Relaxed structures: In2Al2PAs3

In In2Al2PAs3, every P atom was replaced by N or Sb. Each began in the structure of In2Al2PAs3, and the atoms and the lattice relaxed within its symmetry.

In2Al2PAs3 (Cmmm), unstable to distortion according to a learned potential, relaxed in rMS-RPBEl (VASP):
{"group": "Cmmm", "cell": {"a": 7.783, "b": 10.897, "c": 3.844}, "sites": [["Al", "4h", 0.239, 0.5, 0.5], ["As", "2a", 0, 0, 0], ["As", "4f", 0.25, 0.25, 0.5], ["In", "4i", 0, 0.2527, 0], ["P", "2b", 0, 0.5, 0]]}

In2Al2NAs3 (Cmmm), unstable to distortion according to a learned potential, relaxed in r2SCAN (VASP):
{"group": "Cmmm", "cell": {"a": 7.645, "b": 10.301, "c": 3.734}, "sites": [["Al", "4h", 0.2254, 0.5, 0.5], ["As", "2a", 0, 0, 0], ["As", "4f", 0.25, 0.25, 0.5], ["In", "4i", 0, 0.2757, 0], ["N", "2b", 0, 0.5, 0]]}

In2Al2NAs3 (Cmmm), unstable to distortion according to a learned potential, relaxed in PBEsol (VASP):
{"group": "Cmmm", "cell": {"a": 7.827, "b": 10.389, "c": 3.576}, "sites": [["Al", "4h", 0.2002, 0.5, 0.5], ["As", "2a", 0, 0, 0], ["As", "4f", 0.25, 0.25, 0.5], ["In", "4i", 0, 0.2652, 0], ["N", "2b", 0, 0.5, 0]]}

In2Al2SbAs3 (Cmmm), unstable to distortion according to a learned potential, relaxed in PBEsol (VASP):
{"group": "Cmmm", "cell": {"a": 7.949, "b": 11.208, "c": 3.9}, "sites": [["Al", "4h", 0.2319, 0, 0.5], ["As", "2a", 0, 0, 0], ["As", "4f", 0.25, 0.25, 0.5], ["In", "4i", 0, 0.2427, 0], ["Sb", "2b", 0, 0.5, 0]]}

In2Al2SbAs3 (Cmmm), unstable to distortion according to a learned potential, relaxed in rMS-RPBEl (VASP):
{"group": "Cmmm", "cell": {"a": 8.016, "b": 11.281, "c": 3.918}, "sites": [["Al", "4h", 0.2318, 0, 0.5], ["As", "2a", 0, 0, 0], ["As", "4f", 0.25, 0.25, 0.5], ["In", "4i", 0, 0.243, 0], ["Sb", "2b", 0, 0.5, 0]]}
